Crystal record: K6SbBi (P-6m2)

K6SbBi was built from Na6SbBi (P-6m2; itself made from Na3Bi by substitution) by replacing Na by K.

Method
Structure relaxed by PBE in a DFT program. Also run on that structure: r2SCAN. Relaxed separately: the machine-learned potential PET-MAD-S 1.6.

Computing times, on virtual CPUs of a shared Intel Xeon (Granite Rapids) server
Method | k-points | One run
PBE | 4×4×2 | 52 s on 1 CPU
r2SCAN | 4×4×2 | 43 s on 1 CPU
PET-MAD-S 1.6 | n/a | under 1 s on 1 CPU
One run is the wall time to compute the 8-atom cell from scratch, at fixed geometry with those k-points, plus any analysis of its bands, orbitals and charges, which differs between methods.

Spin-orbit coupling is left out of the properties listed below, though the crystal holds Bi.

Structure
data_K6SbBi
_symmetry_space_group_name_H-M 'P-6m2'
_symmetry_Int_Tables_number 187
_cell_length_a 6.179
_cell_length_b 6.179
_cell_length_c 10.978
_cell_angle_alpha 90
_cell_angle_beta 90
_cell_angle_gamma 120
loop_
_atom_site_label
_atom_site_fract_x
_atom_site_fract_y
_atom_site_fract_z
K1 0.3333 0.6667 0.3333
K2 0.6667 0.3333 0.1718
K3 0 0 0
K4 0 0 0.5
Sb1 0.6667 0.3333 0.5
Bi1 0.3333 0.6667 0

Stability
At 0 K, PET-MAD-S 1.6 finds no imaginary vibration in a supercell of 32 atoms.

Properties
Property | Method and value
Band gap (eV) | PBE gives 0.18, r2SCAN gives 0.52
Formation energy (eV/atom) | PBE gives −0.397, PET-MAD-S 1.6 gives −0.555
Volume per atom (Å³) | PBE gives 45.36, PET-MAD-S 1.6 gives 44.16
Bulk modulus (GPa) | PET-MAD-S 1.6 gives 12
Harmonic-mean electron mass (m_e) | r2SCAN gives 0.126

The PBE gap is so narrow that the bands may be crossed or inverted.